Hexagonal Mg3GaN3 from first principles

This crystal was built from Mg3BN3 (P63/mmc) by replacing B by Ga.

VASP relaxed the cell in PBEsol, with PBE PAW potentials (N, Mg, Ga_d), a 520 eV cutoff, Gaussian smearing of 0.02 eV. A copy was also relaxed with the hybrid HSE06 (VASP), the machine-learned potential PET-OMat-S and r2SCAN (VASP).

Computing times, on virtual CPUs of a shared AMD EPYC server
Method | k-points | One run
PBEsol (VASP) | 8×8×2 | 2.8 min on 1 CPU
r2SCAN (VASP) | 8×8×2 | 2.6 min on 2 CPUs
OFR2 (VASP) | 8×8×2 | 1.8 min on 4 CPUs
r2SCANh (VASP) | 4×4×1 | 2.1 min on 8 CPUs
HSE06 (VASP) | 4×4×1 | 1.9 min on 16 CPUs
PET-OMat-S | n/a | under 1 s on 1 CPU
One run is the wall time to compute the 14-atom cell from scratch, at fixed geometry with those k-points, plus any analysis of its bands, orbitals and charges, which differs between methods. Semilocal runs correct the energies, forces and stresses of HSE06 (VASP) for a coarse k-mesh, and a single run's time leaves them out.

The HSE06 k-mesh is coarse, which can put its gap about 0.1 eV off.

The crystal is hexagonal (P63/mmc). Its primitive cell in POSCAR format:
Mg3GaN3
1.0
3.5596 0 0
-1.7798 3.0827 0
0 0 17.6057
Ga N Mg
2 6 6
Direct
0 0 0
0 0 0.5
0.3333 0.6667 0.25
0.6667 0.3333 0.75
0 0 0.1
0 0 0.9
0 0 0.6
0 0 0.4
0 0 0.25
0 0 0.75
0.3333 0.6667 0.1338
0.6667 0.3333 0.8662
0.6667 0.3333 0.6338
0.3333 0.6667 0.3662

Band gap (eV): PBEsol gives 0.27, HSE06 gives 1.22, r2SCAN gives 0.57
Formation energy (eV/atom): PBEsol gives −0.588, HSE06 gives −0.540, PET-OMat-S gives −0.554, r2SCAN gives −0.684
Volume per atom (Å³): PBEsol gives 13.80, HSE06 gives 13.82, PET-OMat-S gives 14.17, r2SCAN gives 13.78
Bulk modulus (GPa): PBEsol gives 97, PET-OMat-S gives 91, r2SCAN gives 102
Harmonic-mean electron mass (m_e): HSE06 gives 0.227, r2SCAN gives 0.189
Harmonic-mean hole mass (m_e): HSE06 gives 0.95, r2SCAN gives 0.86

The PBEsol gap is so narrow that the bands may be crossed or inverted.

At 0 K, PBEsol finds no imaginary vibration at the zone centre.